CsKCuBrCl6 (I-4m2)

CsKCuBrCl6 was modelled from Cs2CuBrCl6 (I4/mmm) by replacing 50% of the Cs by K in an ordered pattern.

How was it computed?
The geometry is from r2SCAN (VASP, 500 eV cutoff) under symmetry constraints. Values from the hybrid HSE06 (VASP), PBEsol (VASP) and the machine-learned potential MACE-MPA-0 follow a separate relaxation.

Computing times, on virtual CPUs of a shared Intel Xeon server
Method | k-points | One run
r2SCAN (VASP) | 4×4×4 | not given
r2SCAN (GPAW) | 4×4×4 | 5 min on 4 CPUs
PBEsol (VASP) | 4×4×4 | not given
r2SCAN+D3(BJ) (GPAW) | 4×4×4 | 12 min on 2 CPUs
TM (VASP) | 4×4×4 | not given
HSE06 (VASP) | 3×3×3 | not given
DD-RSH-CAM (VASP) | 3×3×3 | not given
MACE-MPA-0 | n/a | under 1 s on 1 CPU
One run is the wall time to compute the 10-atom cell from scratch, at fixed geometry with those k-points, plus any analysis of its bands, orbitals and charges, which differs between methods. One run of DD-RSH-CAM (VASP) leaves out the run for its permittivity. Semilocal runs correct the energies, forces and stresses of HSE06 (VASP) for a coarse k-mesh, and a single run's time leaves them out.

A machine-learned potential finds that this structure, once disturbed, distorts and gains at least 19 meV per atom. The formation energy's elemental references include the Br2 molecule.

Where are the atoms?
The crystal is tetragonal, I-4m2 (No. 119), with a = 7.511 Å, c = 10.529 Å. Its sites are Cl 4e (0, 0, 0.2736), 8g (0.206, 0.206, 0); Cu 2a (0, 0, 0); Br 2b (0, 0, 1/2); K 2c (0, 1/2, 1/4); Cs 2d (1/2, 0, 1/4). Cu has 6 Cl at 2.19 to 2.88 Å; Br has 6 Cl at 2.38 to 3.12 Å.

What is known of its stability?
At 0 K, PBEsol finds it unstable, with imaginary vibration at the zone centre (down to 40i cm⁻¹).

What does the calculation predict?
Property | r2SCAN | HSE06 | PBEsol | MACE-MPA-0
Band gap (eV) | 0.74 | 1.54 | 0.53 | n/a
Formation energy (eV/atom) | −1.184 | −1.014 | −1.063 | −1.116
Volume per atom (Å³) | 29.70 | 31.40 | 28.33 | 32.08
Harmonic-mean electron mass (m_e) | 0.352 | n/a | n/a | n/a

In r2SCAN the gap is direct; the valence edge is mainly Cl p and Br p; the conduction edge is mainly Cl p and Cu d.